Relaxed structures: BaSrHf2O6

In BaSrHf2O6, a fraction x of the Hf atoms was replaced by Zr. Every composition used one cell of 10 atoms with 2 of these sites, and the atoms and the lattice relaxed.

BaSrHf2O6 (Imm2), relaxed in PBEsol (VASP):
{"group": "Imm2", "cell": {"a": 5.813, "b": 8.185, "c": 5.826}, "sites": [["Ba", "2b", 0, 0.5, 0.4994], ["Hf", "4d", 0, 0.2497, 0.0006], ["O", "2a", 0, 0, 0.0661], ["O", "2b", 0, 0.5, 0.9554], ["O", "8e", 0.243, 0.2206, 0.7424], ["Sr", "2a", 0, 0, 0.5084]]}

BaSrHfZrO6 (Cm), relaxed in PBEsol (VASP) (doubtful):
{"group": "Cm", "cell": {"a": 10.08, "b": 5.836, "c": 5.851, "beta": 125.45}, "sites": [["Ba", "2a", 0.0001, 0.5, 0.0011], ["Hf", "2a", 0.2496, 0, 0.2488], ["O", "2a", 0.0014, 0, 0.9299], ["O", "2a", 0.4988, 0, 0.5479], ["O", "4b", 0.2178, 0.2414, 0.4747], ["O", "4b", 0.2822, 0.2564, 0.0418], ["Sr", "2a", 0.4998, 0.5, 0.4898], ["Zr", "2a", 0.2503, 0.5, 0.7495]]}

BaSrHfZrO6 (Cm), relaxed in LDA (SIESTA):
{"group": "Cm", "cell": {"a": 10.013, "b": 5.789, "c": 5.815, "beta": 125.48}, "sites": [["Ba", "2a", 0, 0.5, 0.0006], ["Hf", "2a", 0.2495, 0, 0.2487], ["O", "2a", 0.0014, 0, 0.93], ["O", "2a", 0.4987, 0, 0.5446], ["O", "4b", 0.2186, 0.2404, 0.4762], ["O", "4b", 0.2814, 0.2573, 0.0419], ["Sr", "2a", 0.4998, 0.5, 0.4905], ["Zr", "2a", 0.2504, 0.5, 0.7495]]}
